Relaxed structures: BeS2

Biaxial strain was applied to BeS2 in the (001) plane. Positive strain is tensile. The atoms and the rest of the lattice relaxed, so that the only stress is the imposed one.

BeS2 (Cccm), relaxed in SCAN (VASP):
{"group": "Cccm", "cell": {"a": 5.422, "b": 7.482, "c": 6.151}, "sites": [["Be", "4a", 0, 0, 0.25], ["S", "8l", 0.2071, 0.1135, 0.5]]}

BeS2 (Cccm), +1.5% biaxial strain in the (001) plane, relaxed in PBEsol (VASP):
{"group": "Cccm", "cell": {"a": 5.469, "b": 7.598, "c": 6.072}, "sites": [["Be", "4a", 0, 0, 0.25], ["S", "8l", 0.2106, 0.1138, 0.5]]}

BeS2 (Cccm), +1.5% biaxial strain in the (001) plane, relaxed in SCAN (VASP):
{"group": "Cccm", "cell": {"a": 5.504, "b": 7.594, "c": 6.093}, "sites": [["Be", "4a", 0, 0, 0.25], ["S", "8l", 0.2088, 0.1145, 0.5]]}

BeS2 (Cccm), +3% biaxial strain in the (001) plane, relaxed in PBEsol (VASP):
{"group": "Cccm", "cell": {"a": 5.55, "b": 7.711, "c": 5.992}, "sites": [["Be", "4a", 0, 0, 0.25], ["S", "8l", 0.213, 0.1149, 0]]}

BeS2 (Cccm), +3% biaxial strain in the (001) plane, relaxed in SCAN (VASP):
{"group": "Cccm", "cell": {"a": 5.585, "b": 7.706, "c": 5.977}, "sites": [["Be", "4a", 0, 0, 0.25], ["S", "8l", 0.2132, 0.1155, 0.5]]}

BeS2 (Cccm), +4.5% biaxial strain in the (001) plane, relaxed in PBEsol (VASP):
{"group": "Cccm", "cell": {"a": 5.63, "b": 7.823, "c": 5.872}, "sites": [["Be", "4a", 0, 0, 0.25], ["S", "8l", 0.2177, 0.1159, 0]]}

BeS2 (Cccm), +4.5% biaxial strain in the (001) plane, relaxed in SCAN (VASP):
{"group": "Cccm", "cell": {"a": 5.667, "b": 7.818, "c": 5.886}, "sites": [["Be", "4a", 0, 0, 0.25], ["S", "8l", 0.2164, 0.1164, 0.5]]}

BeS2 (Cccm), +4.5% biaxial strain in the (001) plane, other dimensions held, relaxed in PBEsol (VASP):
{"group": "Cccm", "cell": {"a": 5.63, "b": 7.823, "c": 6.134}, "sites": [["Be", "4a", 0, 0, 0.25], ["S", "8l", 0.2062, 0.1158, 0]]}

BeS2 (Cccm), +4.5% biaxial strain in the (001) plane, other dimensions held, relaxed in SCAN (VASP):
{"group": "Cccm", "cell": {"a": 5.667, "b": 7.818, "c": 6.151}, "sites": [["Be", "4a", 0, 0, 0.25], ["S", "8l", 0.2042, 0.1167, 0.5]]}
